Monoclinic Al3TeSe2 from first principles

This crystal was built from GaTe (C2/m) by replacing 66.7% of the Te by Se in an ordered pattern, then replacing Ga by Al.

VASP relaxed the cell in HSE06+D3, with PBE PAW potentials (Al, Se, Te_GW), a 450 eV cutoff, Gaussian smearing of 0.02 eV, 25% exact exchange screened at 0.2 1/Å, and energies, forces and stresses corrected to twice the k-points along each axis by r2SCAN's change. A copy was also relaxed with r2SCAN+D3(BJ) (VASP) and the machine-learned potential PET-OMat-S+D3(BJ).

Computing times, on virtual CPUs of a shared Intel Xeon server
Method | k-points | One run
HSE06+D3 (VASP) | 3×3×2 | not given
r2SCAN+D3(BJ) (VASP) | 6×6×3 | not given
TASK (GPAW) | 6×6×3 | 11 min on 4 CPUs
PET-OMat-S+D3(BJ) | n/a | under 1 s on 1 CPU
One run is the wall time to compute the 12-atom cell from scratch, at fixed geometry with those k-points, plus any analysis of its bands, orbitals and charges, which differs between methods. Semilocal runs correct the energies, forces and stresses of HSE06+D3 (VASP) for a coarse k-mesh, and a single run's time leaves them out.

Spin-orbit coupling is left out of the properties listed below, though the crystal holds Te. HSE06+D3 (VASP): In tests on layered crystals, this functional mostly had a layer's own lattice within 1%, but put the layers 2 to 3% too far apart. The HSE06+D3 k-mesh is coarse, which can put its gap about 0.1 eV off.

The crystal is monoclinic (C2/m). Its primitive cell in fractional coordinates:
a, b, c = 3.864, 9.05, 10.331 Å; α, β, γ = 108.14°, 90°, 102.33°
Al 0.9315 0.8631 0.9081
Al 0.0685 0.1369 0.0919
Al 0.7456 0.4913 0.3008
Al 0.2544 0.5087 0.6992
Al 0.6416 0.2831 0.421
Al 0.3584 0.7169 0.579
Se 0.9451 0.8901 0.6782
Se 0.0549 0.1099 0.3218
Se 0.6509 0.3017 0.0683
Se 0.3491 0.6983 0.9317
Te 0.6508 0.3017 0.6819
Te 0.3492 0.6983 0.3181

Band gap (eV): HSE06+D3 gives 2.42, r2SCAN+D3(BJ) gives 1.95
Formation energy (eV/atom): r2SCAN+D3(BJ) gives −0.651, PET-OMat-S+D3(BJ) gives −0.507
Volume per atom (Å³): HSE06+D3 gives 27.88, r2SCAN+D3(BJ) gives 27.47, PET-OMat-S+D3(BJ) gives 26.60
Bulk modulus (GPa): PET-OMat-S+D3(BJ) gives 22

In HSE06+D3 the gap is indirect.

At 0 K, PET-OMat-S+D3(BJ) finds no imaginary vibration in a supercell of 24 atoms.